Relaxed structures: PbRuAs2

In PbRuAs2 at 4 GPa, every Ru atom was replaced by Rh or Os. Each began in the structure of PbRuAs2, and the atoms and the lattice relaxed at 4 GPa within its symmetry.

PbRuAs2 (R3m), at 4 GPa, relaxed in PBEsol (VASP):
{"group": "R3m", "cell": {"a": 4.024, "c": 20.207}, "sites": [["As", "3a", 0, 0, 0.3546], ["As", "3a", 0, 0, 0.8949], ["Pb", "3a", 0, 0, 0.491], ["Ru", "3a", 0, 0, 0.0096]]}

PbRhAs2 (R3m), at 4 GPa, relaxed in PBEsol (VASP):
{"group": "R3m", "cell": {"a": 3.847, "c": 22.21}, "sites": [["As", "3a", 0, 0, 0.106], ["As", "3a", 0, 0, 0.6347], ["Pb", "3a", 0, 0, 0.5087], ["Rh", "3a", 0, 0, 0.0006]]}

PbOsAs2 (R3m), at 4 GPa, relaxed in PBEsol (VASP):
{"group": "R3m", "cell": {"a": 3.964, "c": 21.363}, "sites": [["As", "3a", 0, 0, 0.1051], ["As", "3a", 0, 0, 0.6397], ["Os", "3a", 0, 0, 0.9965], ["Pb", "3a", 0, 0, 0.5088]]}
